Relaxed structures: InGaAlN3

Hydrostatic pressure was applied to InGaAlN3. The atoms and the lattice relaxed at each pressure.

InGaAlN3 (Cmc21), at 2.5 GPa, relaxed in PBEsol (VASP):
{"group": "Cmc2_1", "cell": {"a": 3.241, "b": 16.994, "c": 5.283}, "sites": [["Al", "4a", 0, 0.117, 0.997], ["Ga", "4a", 0, 0.2266, 0.5013], ["In", "4a", 0, 0.4423, 0.9983], ["N", "4a", 0, 0.1223, 0.6436], ["N", "4a", 0, 0.2205, 0.1278], ["N", "4a", 0, 0.4344, 0.592]]}

InGaAlN3 (Cmc21), at 5 GPa, relaxed in PBEsol (VASP):
{"group": "Cmc2_1", "cell": {"a": 3.226, "b": 16.922, "c": 5.259}, "sites": [["Al", "4a", 0, 0.1169, 0.9972], ["Ga", "4a", 0, 0.2267, 0.5011], ["In", "4a", 0, 0.4423, 0.9983], ["N", "4a", 0, 0.1225, 0.6436], ["N", "4a", 0, 0.2204, 0.1279], ["N", "4a", 0, 0.4344, 0.5918]]}

InGaAlN3 (Cmc21), at 10 GPa, relaxed in PBEsol (VASP):
{"group": "Cmc2_1", "cell": {"a": 3.198, "b": 16.79, "c": 5.216}, "sites": [["Al", "4a", 0, 0.1169, 0.9974], ["Ga", "4a", 0, 0.227, 0.5008], ["In", "4a", 0, 0.4423, 0.9982], ["N", "4a", 0, 0.1227, 0.6437], ["N", "4a", 0, 0.2204, 0.1283], ["N", "4a", 0, 0.4345, 0.5915]]}
